Computed properties of ThRhAs (P-43m)

This crystal was modelled from ThRhSb (F-43m) by replacing Sb by As, then rearranging the As and Th atoms into a pattern of space group P-43m.

VASP relaxed the cell in r2SCAN, with PBE PAW potentials (As, Rh_pv, Th), a 450 eV cutoff, Gaussian smearing of 0.1 eV. A copy was also relaxed with PBEsol (VASP), the machine-learned potential SevenNet-l3i5 and TM (VASP).

Computing times, on virtual CPUs of a shared AMD EPYC server
Method | k-points | One run
r2SCAN (VASP) | 5×5×5 | 4.1 min on 4 CPUs
PBEsol (VASP) | 5×5×5 | 1.7 min on 2 CPUs
TM (VASP) | 5×5×5 | 3.7 min on 4 CPUs
MS2 (VASP) | 5×5×5 | 3.6 min on 4 CPUs
HSE06 (VASP) | 3×3×3 | 8.4 min on 16 CPUs
SevenNet-l3i5 | n/a | under 1 s on 1 CPU
One run is the wall time to compute the 12-atom cell from scratch, at fixed geometry with those k-points, plus any analysis of its bands, orbitals and charges, which differs between methods.

A machine-learned potential finds that this structure, once disturbed, distorts and gains at least 147 meV per atom. Optical values are for the mean permittivity over polarisations, from direct transitions, broadened by 0.1 eV or more, and lack excitons, local fields and phonons. They have a k-mesh of their own (8×8×8), which can leave them a few per cent off. Free electrons have Gaussian fillings of 0.2 eV here, and an assumed damping of 0.1 eV. In tests on known metals, the reflectance of orange or red light was typically 5 points off, but up to 30 in coloured ones such as copper and gold. In tests on known crystals, the index and extinction at 193 nm were typically 0.1 off, and at times 0.6. TM is Tao and Mo's meta-GGA, which comes from an expansion of the density matrix. The density of states is a broadened average over interpolated bands, and can be 20% or more from the value at the Fermi level itself.

data_ThRhAs
_symmetry_space_group_name_H-M 'P-43m'
_symmetry_Int_Tables_number 215
_cell_length_a 6.472
_cell_length_b 6.472
_cell_length_c 6.472
_cell_angle_alpha 90
_cell_angle_beta 90
_cell_angle_gamma 90
loop_
_atom_site_label
_atom_site_fract_x
_atom_site_fract_y
_atom_site_fract_z
Rh1 0.281 0.281 0.281
As1 0 0.5 0.5
Th1 0 0 0
Th2 0 0 0.5
As2 0.5 0.5 0.5

Property | r2SCAN | PBEsol | SevenNet-l3i5 | TM
Formation energy (eV/atom) | −0.544 | −0.466 | −0.559 | −0.435
Volume per atom (Å³) | 22.59 | 21.97 | 23.13 | 22.04
Reflectance at 589 nm (%) | 51.3 | 52.5 | n/a | 52.6
Refractive index at 589 nm | 3.27 | 3.19 | n/a | 3.26
Extinction coefficient at 193 nm | 2.28 | 2.26 | n/a | 2.22
Density of states within 0.4 eV of E_F (states/eV per atom) | 0.84 | 0.93 | n/a | 0.93

It has no band gap in r2SCAN, and the states at the Fermi level are mainly Rh d and Th d.

At 0 K, SevenNet-l3i5 finds it unstable, with imaginary vibration at the zone centre (down to 40i cm⁻¹). In r2SCAN another ordering, of space group F-43m, lies 651 meV/atom lower.